Trigonal Pt5Se8Te2 from first principles

The starting structure is that of PtSe2 (P-3m1), with 1/5 of the Se replaced by Te in one ordered arrangement.

Structure relaxed by r2SCAN+rVV10 in the program VASP. Also run on that structure: the hybrid HSE06 (VASP) and the hybrid HSE12 (VASP). Relaxed separately: rev-vdW-DF2 (VASP).

Computing times, on virtual CPUs of a shared Intel Xeon server
Method | k-points | One run
r2SCAN+rVV10 (VASP) | 10×10×1 | 5.1 min on 16 CPUs
rev-vdW-DF2 (VASP) | 10×10×1 | 2.7 min on 12 CPUs
r2SCAN (VASP) | 10×10×1 | 14 min on 4 CPUs
rMS-RPBEl (VASP) | 10×10×1 | 2.2 min on 4 CPUs
HSE06 (VASP) | 10×10×1 | 31 min on 16 CPUs
HSE12 (VASP) | 10×10×1 | 32 min on 16 CPUs
One run is the wall time to compute the 15-atom cell from scratch, at fixed geometry with those k-points, plus any analysis of its bands, orbitals and charges, which differs between methods. HSE06 (VASP) takes its exact exchange from every second k-point along each axis. HSE12 (VASP) takes its exact exchange from every second k-point along each axis.

HSE06 tends to make a metal's bands too wide and its moments too large, so a GGA is often nearer to measurement. HSE12 tends to make a metal's bands too wide and its moments too large, so a GGA is often nearer to measurement. HSE12 is a refit of the screened hybrid HSE06, with more exact exchange. The density of states is a broadened average over interpolated bands, and can be 20% or more from the value at the Fermi level itself.

The crystal is trigonal (P3m1). Its primitive cell in fractional coordinates:
a, b, c = 3.808, 3.808, 25.932 Å; α, β, γ = 90°, 90°, 120°
Se 0.6667 0.3333 0.1423
Se 0.3333 0.6667 0.0482
Se 0.6667 0.3333 0.3538
Se 0.6667 0.3333 0.5451
Se 0.3333 0.6667 0.4513
Se 0.6667 0.3333 0.7574
Se 0.6667 0.3333 0.9509
Se 0.3333 0.6667 0.8549
Te 0.3333 0.6667 0.2484
Te 0.3333 0.6667 0.6512
Pt 0 0 0.9995
Pt 0 0 0.1929
Pt 0 0 0.4024
Pt 0 0 0.5957
Pt 0 0 0.806

Formation energy (eV/atom): r2SCAN+rVV10 gives −0.426, rev-vdW-DF2 gives −0.364
Volume per atom (Å³): r2SCAN+rVV10 gives 21.71, rev-vdW-DF2 gives 21.35
Density of states within 0.4 eV of E_F (states/eV per atom): r2SCAN+rVV10 gives 0.28, HSE06 gives 0.20, rev-vdW-DF2 gives 0.33, HSE12 gives 0.17

It has no band gap in r2SCAN+rVV10, and the states at the Fermi level are mainly Pt d and Se p. It has none in HSE06 or HSE12 either. The tight-binding model GFN1-xTB has no result, as its cell changes shape by over a third as it relaxes.